Relaxed structures: InGa3P3Sb

Hydrostatic pressure was applied to InGa3P3Sb. The atoms and the lattice relaxed at each pressure.

InGa3P3Sb (P3m1), relaxed in PBEsol+D3(BJ) (GPAW):
{"group": "P3m1", "cell": {"a": 4.007, "c": 13.232}, "sites": [["Ga", "1b", "1/3", "2/3", 0.9832], ["Ga", "1c", "2/3", "1/3", 0.2605], ["Ga", "1c", "2/3", "1/3", 0.7511], ["In", "1b", "1/3", "2/3", 0.5066], ["P", "1b", "1/3", "2/3", 0.6972], ["P", "1c", "2/3", "1/3", 0.4375], ["P", "1c", "2/3", "1/3", 0.9307], ["Sb", "1b", "1/3", "2/3", 0.1812]]}

InGa3P3Sb (P3m1), relaxed in r2SCAN+rVV10+SOC (our DFT code):
{"group": "P3m1", "cell": {"a": 4.029, "c": 13.324}, "sites": [["Ga", "1b", "1/3", "2/3", 0.9832], ["Ga", "1c", "2/3", "1/3", 0.2607], ["Ga", "1c", "2/3", "1/3", 0.7519], ["In", "1b", "1/3", "2/3", 0.5063], ["P", "1b", "1/3", "2/3", 0.6978], ["P", "1c", "2/3", "1/3", 0.436], ["P", "1c", "2/3", "1/3", 0.9304], ["Sb", "1b", "1/3", "2/3", 0.1817]]}

InGa3P3Sb (P3m1), at 1 GPa, relaxed in r2SCAN (our DFT code):
{"group": "P3m1", "cell": {"a": 4.026, "c": 13.314}, "sites": [["Ga", "1b", "1/3", "2/3", 0.9838], ["Ga", "1c", "2/3", "1/3", 0.2604], ["Ga", "1c", "2/3", "1/3", 0.752], ["In", "1b", "1/3", "2/3", 0.5061], ["P", "1b", "1/3", "2/3", 0.6976], ["P", "1c", "2/3", "1/3", 0.4358], ["P", "1c", "2/3", "1/3", 0.9304], ["Sb", "1b", "1/3", "2/3", 0.1819]]}

InGa3P3Sb (P3m1), at 1 GPa, relaxed in PBEsol (VASP):
{"group": "P3m1", "cell": {"a": 4.011, "c": 13.266}, "sites": [["Ga", "1b", "1/3", "2/3", 0.9822], ["Ga", "1c", "2/3", "1/3", 0.2613], ["Ga", "1c", "2/3", "1/3", 0.7514], ["In", "1b", "1/3", "2/3", 0.5071], ["P", "1b", "1/3", "2/3", 0.6981], ["P", "1c", "2/3", "1/3", 0.4367], ["P", "1c", "2/3", "1/3", 0.9302], ["Sb", "1b", "1/3", "2/3", 0.181]]}

InGa3P3Sb (P3m1), at 1 GPa, relaxed in SOGGA (VASP):
{"group": "P3m1", "cell": {"a": 3.995, "c": 13.215}, "sites": [["Ga", "1b", "1/3", "2/3", 0.9819], ["Ga", "1c", "2/3", "1/3", 0.2614], ["Ga", "1c", "2/3", "1/3", 0.7514], ["In", "1b", "1/3", "2/3", 0.5073], ["P", "1b", "1/3", "2/3", 0.6984], ["P", "1c", "2/3", "1/3", 0.4367], ["P", "1c", "2/3", "1/3", 0.9302], ["Sb", "1b", "1/3", "2/3", 0.1807]]}

InGa3P3Sb (P3m1), at 1 GPa, relaxed in r2SCAN+rVV10+SOC (our DFT code):
{"group": "P3m1", "cell": {"a": 4.011, "c": 13.27}, "sites": [["Ga", "1b", "1/3", "2/3", 0.9831], ["Ga", "1c", "2/3", "1/3", 0.2607], ["Ga", "1c", "2/3", "1/3", 0.7519], ["In", "1b", "1/3", "2/3", 0.5066], ["P", "1b", "1/3", "2/3", 0.6979], ["P", "1c", "2/3", "1/3", 0.436], ["P", "1c", "2/3", "1/3", 0.9305], ["Sb", "1b", "1/3", "2/3", 0.1814]]}

InGa3P3Sb (P3m1), at 1 GPa, relaxed in HSE06 (our DFT code):
{"group": "P3m1", "cell": {"a": 4.029, "c": 13.326}, "sites": [["Ga", "1b", "1/3", "2/3", 0.9846], ["Ga", "1c", "2/3", "1/3", 0.2603], ["Ga", "1c", "2/3", "1/3", 0.7517], ["In", "1b", "1/3", "2/3", 0.5056], ["P", "1b", "1/3", "2/3", 0.697], ["P", "1c", "2/3", "1/3", 0.4363], ["P", "1c", "2/3", "1/3", 0.9302], ["Sb", "1b", "1/3", "2/3", 0.1824]]}

InGa3P3Sb (P3m1), at 2 GPa, relaxed in r2SCAN (our DFT code):
{"group": "P3m1", "cell": {"a": 4.008, "c": 13.262}, "sites": [["Ga", "1b", "1/3", "2/3", 0.9837], ["Ga", "1c", "2/3", "1/3", 0.2604], ["Ga", "1c", "2/3", "1/3", 0.752], ["In", "1b", "1/3", "2/3", 0.5063], ["P", "1b", "1/3", "2/3", 0.6978], ["P", "1c", "2/3", "1/3", 0.4358], ["P", "1c", "2/3", "1/3", 0.9304], ["Sb", "1b", "1/3", "2/3", 0.1816]]}

InGa3P3Sb (P3m1), at 2 GPa, relaxed in PBEsol (VASP):
{"group": "P3m1", "cell": {"a": 3.992, "c": 13.211}, "sites": [["Ga", "1b", "1/3", "2/3", 0.9821], ["Ga", "1c", "2/3", "1/3", 0.2613], ["Ga", "1c", "2/3", "1/3", 0.7514], ["In", "1b", "1/3", "2/3", 0.5073], ["P", "1b", "1/3", "2/3", 0.6983], ["P", "1c", "2/3", "1/3", 0.4366], ["P", "1c", "2/3", "1/3", 0.9303], ["Sb", "1b", "1/3", "2/3", 0.1807]]}

InGa3P3Sb (P3m1), at 2 GPa, relaxed in SOGGA (VASP):
{"group": "P3m1", "cell": {"a": 3.977, "c": 13.157}, "sites": [["Ga", "1b", "1/3", "2/3", 0.9821], ["Ga", "1c", "2/3", "1/3", 0.2612], ["Ga", "1c", "2/3", "1/3", 0.7515], ["In", "1b", "1/3", "2/3", 0.5073], ["P", "1b", "1/3", "2/3", 0.6985], ["P", "1c", "2/3", "1/3", 0.4366], ["P", "1c", "2/3", "1/3", 0.9304], ["Sb", "1b", "1/3", "2/3", 0.1805]]}

InGa3P3Sb (P3m1), at 2 GPa, relaxed in r2SCAN+rVV10+SOC (our DFT code):
{"group": "P3m1", "cell": {"a": 3.993, "c": 13.22}, "sites": [["Ga", "1b", "1/3", "2/3", 0.983], ["Ga", "1c", "2/3", "1/3", 0.2607], ["Ga", "1c", "2/3", "1/3", 0.7519], ["In", "1b", "1/3", "2/3", 0.5068], ["P", "1b", "1/3", "2/3", 0.6981], ["P", "1c", "2/3", "1/3", 0.436], ["P", "1c", "2/3", "1/3", 0.9305], ["Sb", "1b", "1/3", "2/3", 0.1811]]}

InGa3P3Sb (P3m1), at 2 GPa, relaxed in HSE06 (our DFT code):
{"group": "P3m1", "cell": {"a": 4.011, "c": 13.275}, "sites": [["Ga", "1b", "1/3", "2/3", 0.9844], ["Ga", "1c", "2/3", "1/3", 0.2603], ["Ga", "1c", "2/3", "1/3", 0.7517], ["In", "1b", "1/3", "2/3", 0.5058], ["P", "1b", "1/3", "2/3", 0.6971], ["P", "1c", "2/3", "1/3", 0.4363], ["P", "1c", "2/3", "1/3", 0.9302], ["Sb", "1b", "1/3", "2/3", 0.1821]]}

InGa3P3Sb (P3m1), at 3 GPa, relaxed in r2SCAN (our DFT code):
{"group": "P3m1", "cell": {"a": 3.99, "c": 13.213}, "sites": [["Ga", "1b", "1/3", "2/3", 0.9836], ["Ga", "1c", "2/3", "1/3", 0.2604], ["Ga", "1c", "2/3", "1/3", 0.752], ["In", "1b", "1/3", "2/3", 0.5065], ["P", "1b", "1/3", "2/3", 0.6979], ["P", "1c", "2/3", "1/3", 0.4357], ["P", "1c", "2/3", "1/3", 0.9304], ["Sb", "1b", "1/3", "2/3", 0.1814]]}

InGa3P3Sb (P3m1), at 3 GPa, relaxed in PBEsol (VASP):
{"group": "P3m1", "cell": {"a": 3.975, "c": 13.155}, "sites": [["Ga", "1b", "1/3", "2/3", 0.9822], ["Ga", "1c", "2/3", "1/3", 0.2611], ["Ga", "1c", "2/3", "1/3", 0.7515], ["In", "1b", "1/3", "2/3", 0.5074], ["P", "1b", "1/3", "2/3", 0.6985], ["P", "1c", "2/3", "1/3", 0.4365], ["P", "1c", "2/3", "1/3", 0.9304], ["Sb", "1b", "1/3", "2/3", 0.1805]]}

InGa3P3Sb (P3m1), at 3 GPa, relaxed in SOGGA (VASP):
{"group": "P3m1", "cell": {"a": 3.96, "c": 13.106}, "sites": [["Ga", "1b", "1/3", "2/3", 0.9819], ["Ga", "1c", "2/3", "1/3", 0.2612], ["Ga", "1c", "2/3", "1/3", 0.7516], ["In", "1b", "1/3", "2/3", 0.5075], ["P", "1b", "1/3", "2/3", 0.6987], ["P", "1c", "2/3", "1/3", 0.4365], ["P", "1c", "2/3", "1/3", 0.9304], ["Sb", "1b", "1/3", "2/3", 0.1802]]}

InGa3P3Sb (P3m1), at 3 GPa, relaxed in PBEsol+D3(BJ) (GPAW):
{"group": "P3m1", "cell": {"a": 3.956, "c": 13.084}, "sites": [["Ga", "1b", "1/3", "2/3", 0.9829], ["Ga", "1c", "2/3", "1/3", 0.2605], ["Ga", "1c", "2/3", "1/3", 0.7511], ["In", "1b", "1/3", "2/3", 0.5072], ["P", "1b", "1/3", "2/3", 0.6976], ["P", "1c", "2/3", "1/3", 0.4375], ["P", "1c", "2/3", "1/3", 0.9308], ["Sb", "1b", "1/3", "2/3", 0.1804]]}

InGa3P3Sb (P3m1), at 3 GPa, relaxed in r2SCAN+rVV10+SOC (our DFT code):
{"group": "P3m1", "cell": {"a": 3.976, "c": 13.173}, "sites": [["Ga", "1b", "1/3", "2/3", 0.9829], ["Ga", "1c", "2/3", "1/3", 0.2608], ["Ga", "1c", "2/3", "1/3", 0.7519], ["In", "1b", "1/3", "2/3", 0.507], ["P", "1b", "1/3", "2/3", 0.6982], ["P", "1c", "2/3", "1/3", 0.4359], ["P", "1c", "2/3", "1/3", 0.9305], ["Sb", "1b", "1/3", "2/3", 0.1808]]}

InGa3P3Sb (P3m1), at 3 GPa, relaxed in HSE06 (our DFT code):
{"group": "P3m1", "cell": {"a": 3.994, "c": 13.226}, "sites": [["Ga", "1b", "1/3", "2/3", 0.9843], ["Ga", "1c", "2/3", "1/3", 0.2603], ["Ga", "1c", "2/3", "1/3", 0.7517], ["In", "1b", "1/3", "2/3", 0.5061], ["P", "1b", "1/3", "2/3", 0.6973], ["P", "1c", "2/3", "1/3", 0.4362], ["P", "1c", "2/3", "1/3", 0.9303], ["Sb", "1b", "1/3", "2/3", 0.1818]]}
